SrCaPCl (P3m1)

The starting structure is a calculated one from the Alexandria database (agm005201652).

How was it computed?
r2SCAN: meta-GGA DFT (VASP), gave the structure
HSE06: hybrid DFT (Quantum ESPRESSO), at the r2SCAN geometry

Computing times, on virtual CPUs of a shared Intel Xeon server
Method | k-points | One run
r2SCAN (VASP) | 7×7×4 | not given
MS2 (GPAW) | 7×7×4 | 2.1 min on 2 CPUs
mTASK (VASP) | 7×7×4 | not given
TPSSh (VASP) | 4×4×2 | not given
HSE06 (Quantum ESPRESSO) | 4×4×2 | not given
RPA@r2SCAN (VASP) | n/a | not given
HSE06+BSE (VASP) | 10×10×5 | not given
One run is the wall time to compute the 4-atom cell from scratch, at fixed geometry with those k-points, plus any analysis of its bands, orbitals and charges, which differs between methods. The time of a method with +BSE in its name includes its semilocal bands and screening, but not the run whose gap it borrows. The RPA's time for a cell covers about twenty starts of its program, on the primitive cell and several k-meshes, which count as one run.

The formation energy's elemental references include orthorhombic P. For the thermal conductivity, force constants were fitted to randomly displaced supercells, with k-meshes of their own, for the phonons' Boltzmann equation with three-phonon, four-phonon and isotope scattering. The crystal is perfect, ordered and at its 0 K volume, and conduction and scattering by electrons are left out. With r2SCAN or PBEsol, half of about 90 measured crystals came within a fifth and nine in ten within a factor of 2, not counting the softest and most anharmonic, for which no value is given. Where no program gave Born charges under r2SCAN, PBEsol's were used, which in eleven tests changed a value by up to 4%. A random alloy can conduct several times less than an ordered one, and tens of times less if its masses differ widely. A learned potential lacks long-range dipole forces, and is typically 10 to 25% from DFT.

Where are the atoms?
The crystal is trigonal (P3m1). Its primitive cell in POSCAR format:
SrCaPCl
1.0
4.4086 0 0
-2.2043 3.8179 0
0 0 7.4347
P Cl Ca Sr
1 1 1 1
Direct
0.6667 0.3333 0.2267
0.3333 0.6667 0.7648
0.3333 0.6667 0.3919
0 0 0.9988

What does the calculation predict?
Method | Band gap (eV) | Formation energy (eV/atom) | Volume per atom (Å³) | Mean lattice thermal conductivity at 300 K (W/(m K))
r2SCAN | 2.30 | −1.908 | 31.28 | 5.17
HSE06 | 2.75 | n/a | n/a | n/a

In r2SCAN the gap is indirect; the valence edge is mainly P p; the conduction edge is mainly Sr d and Ca d. mTASK in the program VASP disagrees on the band gap, giving 3.56 eV. The machine-learned potential PET-OMAD-S+D3(BJ) disagrees on the volume per atom, giving 28.97 Å³. Excitons were added by the Bethe-Salpeter equation (HSE06+BSE, in VASP), on r2SCAN bands moved rigidly to the gap of HSE06. In tests, such excitons' binding energies lay 10 to 90% above those of published calculations. The ions are held still. In a polar crystal their screening weakens the real binding, at times severalfold if it is well under 1 eV. HSE06's gap is often 1 to 3 eV too narrow in a wide-gap crystal, and about 1 eV in a thin film, which puts the excitons too low by as much, and an index up to 15% too high. In HSE06+BSE, the lowest direct exciton's binding energy is 0.67 eV and the lowest bright exciton's energy is 2.29 eV. The binding energy counts from the smallest direct gap, and that exciton is dark or weak.

What is known of its stability?
At 0 K, r2SCAN finds no imaginary vibration at the zone centre, though the machine-learned potential PET-OMAD-S+D3(BJ) finds almost no stiffness against one strain. The RPA's numerical error is about 5 meV per atom in a crystal with a clear gap and 15 in one without, or at times three times that, so it doesn't resolve smaller differences. In RPA@r2SCAN (VASP), at the r2SCAN geometry, this crystal's formation energy from the elements is −1.872 eV/atom.